Relaxed structures: TaZn2Ga4

In TaZn2Ga4, one Ga atom in 16 was replaced by Sn, Tl or Pb. All runs used one cell of 28 atoms, in which the atoms and the lattice relaxed.

TaZn2Ga4 (I4/mmm), relaxed in r2SCAN:
{"group": "I4/mmm", "cell": {"a": 5.529, "c": 7.652}, "sites": [["Ga", "8f", 0.25, 0.25, 0.25], ["Ta", "2a", 0, 0, 0], ["Zn", "4c", 0, 0.5, 0]]}

TaZn2Ga4 (I4/mmm), relaxed in PBEsol:
{"group": "I4/mmm", "cell": {"a": 5.513, "c": 7.615}, "sites": [["Ga", "8f", 0.25, 0.25, 0.25], ["Ta", "2a", 0, 0, 0], ["Zn", "4c", 0, 0.5, 0]]}

TaZn2Ga4 (I4/mmm), relaxed in HSE06:
{"group": "I4/mmm", "cell": {"a": 5.564, "c": 7.689}, "sites": [["Ga", "8f", 0.25, 0.25, 0.25], ["Ta", "2a", 0, 0, 0], ["Zn", "4c", 0, 0.5, 0]]}

Sn substituting for Ga in TaZn2Ga4 (I4/mmm), 1 in 16, relaxed in r2SCAN:
{"group": "C2/m", "cell": {"a": 17.215, "b": 7.869, "c": 7.876, "beta": 116.64}, "sites": [["Ga", "2a", 0, 0, 0], ["Ga", "2b", 0, 0.5, 0], ["Ga", "2c", 0, 0, 0.5], ["Ga", "4e", 0.25, 0.25, 0], ["Ga", "4f", 0.25, 0.25, 0.5], ["Ga", "4i", 0.2478, 0.5, 0.2531], ["Ga", "4i", 0.249, 0, 0.248], ["Ga", "8j", 0.0035, 0.2415, 0.7599], ["Sn", "2d", 0, 0.5, 0.5], ["Ta", "4i", 0.1251, 0, 0.3749], ["Ta", "4i", 0.1277, 0.5, 0.8814], ["Zn", "8j", 0.1253, 0.2529, 0.1313], ["Zn", "8j", 0.1276, 0.2407, 0.6325]]}

Sn substituting for Ga in TaZn2Ga4 (I4/mmm), 1 in 16, relaxed in PBEsol:
{"group": "C2/m", "cell": {"a": 17.128, "b": 7.845, "c": 7.854, "beta": 116.7}, "sites": [["Ga", "2b", 0, 0.5, 0], ["Ga", "2c", 0, 0, 0.5], ["Ga", "2d", 0, 0.5, 0.5], ["Ga", "4e", 0.25, 0.25, 0], ["Ga", "4f", 0.25, 0.25, 0.5], ["Ga", "4i", 0.2478, 0, 0.753], ["Ga", "4i", 0.2491, 0.5, 0.7481], ["Ga", "8j", 0.0037, 0.2588, 0.2601], ["Sn", "2a", 0, 0, 0], ["Ta", "4i", 0.125, 0.5, 0.8748], ["Ta", "4i", 0.1274, 0, 0.3811], ["Zn", "8j", 0.1254, 0.2471, 0.6313], ["Zn", "8j", 0.1276, 0.2591, 0.1323]]}

Sn substituting for Ga in TaZn2Ga4 (I4/mmm), 1 in 16, relaxed in HSE06:
{"group": "C2/m", "cell": {"a": 17.316, "b": 7.922, "c": 7.921, "beta": 116.74}, "sites": [["Ga", "2a", 0, 0, 0], ["Ga", "2b", 0, 0.5, 0], ["Ga", "2c", 0, 0, 0.5], ["Ga", "4e", 0.25, 0.25, 0], ["Ga", "4f", 0.25, 0.25, 0.5], ["Ga", "4i", 0.2483, 0.5, 0.2542], ["Ga", "4i", 0.2485, 0, 0.2481], ["Ga", "8j", 0.0036, 0.2428, 0.7592], ["Sn", "2d", 0, 0.5, 0.5], ["Ta", "4i", 0.1244, 0, 0.3738], ["Ta", "4i", 0.1284, 0.5, 0.8816], ["Zn", "8j", 0.1253, 0.2542, 0.1322], ["Zn", "8j", 0.1272, 0.2429, 0.6296]]}

Tl substituting for Ga in TaZn2Ga4 (I4/mmm), 1 in 16, relaxed in r2SCAN:
{"group": "C2/m", "cell": {"a": 17.159, "b": 7.851, "c": 7.913, "beta": 116.1}, "sites": [["Ga", "2b", 0, 0.5, 0], ["Ga", "2c", 0, 0, 0.5], ["Ga", "2d", 0, 0.5, 0.5], ["Ga", "4e", 0.25, 0.25, 0], ["Ga", "4f", 0.25, 0.25, 0.5], ["Ga", "4i", 0.2452, 0, 0.7479], ["Ga", "4i", 0.2467, 0, 0.2472], ["Ga", "8j", 0.0039, 0.2647, 0.2626], ["Ta", "4i", 0.1256, 0, 0.3831], ["Ta", "4i", 0.1294, 0.5, 0.8824], ["Tl", "2a", 0, 0, 0], ["Zn", "8j", 0.1253, 0.2553, 0.6271], ["Zn", "8j", 0.1282, 0.268, 0.1441]]}

Tl substituting for Ga in TaZn2Ga4 (I4/mmm), 1 in 16, relaxed in PBEsol:
{"group": "C2/m", "cell": {"a": 17.08, "b": 7.834, "c": 7.881, "beta": 116.27}, "sites": [["Ga", "2b", 0, 0.5, 0], ["Ga", "2c", 0, 0, 0.5], ["Ga", "2d", 0, 0.5, 0.5], ["Ga", "4e", 0.25, 0.25, 0], ["Ga", "4f", 0.25, 0.25, 0.5], ["Ga", "4i", 0.2465, 0, 0.7514], ["Ga", "4i", 0.2481, 0, 0.2476], ["Ga", "8j", 0.0047, 0.2621, 0.2625], ["Ta", "4i", 0.1269, 0.5, 0.8788], ["Ta", "4i", 0.1273, 0, 0.3845], ["Tl", "2a", 0, 0, 0], ["Zn", "8j", 0.1253, 0.2511, 0.6306], ["Zn", "8j", 0.128, 0.2637, 0.1389]]}

Tl substituting for Ga in TaZn2Ga4 (I4/mmm), 1 in 16, relaxed in HSE06:
{"group": "C2/m", "cell": {"a": 17.263, "b": 7.902, "c": 7.96, "beta": 116.28}, "sites": [["Ga", "2b", 0, 0.5, 0], ["Ga", "2c", 0, 0, 0.5], ["Ga", "2d", 0, 0.5, 0.5], ["Ga", "4e", 0.25, 0.25, 0], ["Ga", "4f", 0.25, 0.25, 0.5], ["Ga", "4i", 0.2447, 0, 0.7468], ["Ga", "4i", 0.2461, 0, 0.2476], ["Ga", "8j", 0.0023, 0.2642, 0.2596], ["Ta", "4i", 0.1248, 0, 0.3822], ["Ta", "4i", 0.1309, 0.5, 0.8834], ["Tl", "2a", 0, 0, 0], ["Zn", "8j", 0.1251, 0.258, 0.6236], ["Zn", "8j", 0.1274, 0.2684, 0.1434]]}

Pb substituting for Ga in TaZn2Ga4 (I4/mmm), 1 in 16, relaxed in r2SCAN:
{"group": "C2/m", "cell": {"a": 17.186, "b": 7.878, "c": 7.924, "beta": 116.14}, "sites": [["Ga", "2b", 0, 0.5, 0], ["Ga", "2c", 0, 0, 0.5], ["Ga", "2d", 0, 0.5, 0.5], ["Ga", "4e", 0.25, 0.25, 0], ["Ga", "4f", 0.25, 0.25, 0.5], ["Ga", "4i", 0.244, 0, 0.7481], ["Ga", "4i", 0.2479, 0, 0.2505], ["Ga", "8j", 0.0042, 0.2672, 0.2641], ["Pb", "2a", 0, 0, 0], ["Ta", "4i", 0.1249, 0, 0.381], ["Ta", "4i", 0.1299, 0.5, 0.8819], ["Zn", "8j", 0.1253, 0.2542, 0.6277], ["Zn", "8j", 0.1289, 0.2721, 0.1465]]}

Pb substituting for Ga in TaZn2Ga4 (I4/mmm), 1 in 16, relaxed in PBEsol:
{"group": "C2/m", "cell": {"a": 17.1, "b": 7.859, "c": 7.891, "beta": 116.27}, "sites": [["Ga", "2b", 0, 0.5, 0], ["Ga", "2c", 0, 0, 0.5], ["Ga", "2d", 0, 0.5, 0.5], ["Ga", "4e", 0.25, 0.25, 0], ["Ga", "4f", 0.25, 0.25, 0.5], ["Ga", "4i", 0.2455, 0, 0.7522], ["Ga", "4i", 0.2491, 0, 0.25], ["Ga", "8j", 0.0057, 0.2648, 0.2649], ["Pb", "2a", 0, 0, 0], ["Ta", "4i", 0.1268, 0.5, 0.8777], ["Ta", "4i", 0.1273, 0, 0.384], ["Zn", "8j", 0.1254, 0.2493, 0.6323], ["Zn", "8j", 0.1289, 0.267, 0.1406]]}

Pb substituting for Ga in TaZn2Ga4 (I4/mmm), 1 in 16, relaxed in HSE06:
{"group": "C2/m", "cell": {"a": 17.296, "b": 7.931, "c": 7.97, "beta": 116.35}, "sites": [["Ga", "2b", 0, 0.5, 0], ["Ga", "2c", 0, 0, 0.5], ["Ga", "2d", 0, 0.5, 0.5], ["Ga", "4e", 0.25, 0.25, 0], ["Ga", "4f", 0.25, 0.25, 0.5], ["Ga", "4i", 0.2433, 0, 0.7466], ["Ga", "4i", 0.247, 0, 0.2504], ["Ga", "8j", 0.0022, 0.2669, 0.2607], ["Pb", "2a", 0, 0, 0], ["Ta", "4i", 0.1235, 0, 0.3791], ["Ta", "4i", 0.1316, 0.5, 0.8832], ["Zn", "8j", 0.1252, 0.2572, 0.6237], ["Zn", "8j", 0.1281, 0.2731, 0.1463]]}
